Relaxed structures: Sr2HfZrO6

The Zr and Hf atoms of Sr2HfZrO6 were arranged in different patterns on the sites that they share. All patterns used one cell of 20 atoms with 4 of these sites, and the atoms and the lattice relaxed.

Sr2HfZrO6 (P4/mcc), relaxed in PBE (Quantum ESPRESSO):
{"group": "P4/mcc", "cell": {"a": 5.799, "c": 8.372}, "sites": [["Hf", "2d", 0.5, 0.5, 0], ["O", "2a", 0, 0, 0.25], ["O", "2c", 0.5, 0.5, 0.25], ["O", "8m", 0.1947, 0.3069, 0], ["Sr", "4f", 0, 0.5, 0.25], ["Zr", "2b", 0, 0, 0]]}

Sr2HfZrO6 (P4/mbm), relaxed in PBE (Quantum ESPRESSO):
{"group": "P4/mbm", "cell": {"a": 5.799, "c": 8.373}, "sites": [["Hf", "2b", 0, 0, 0.5], ["O", "4e", 0, 0, 0.2508], ["O", "4g", 0.1916, 0.3084, 0], ["O", "4h", 0.1962, 0.6962, 0.5], ["Sr", "4f", 0, 0.5, 0.2507], ["Zr", "2a", 0, 0, 0]]}
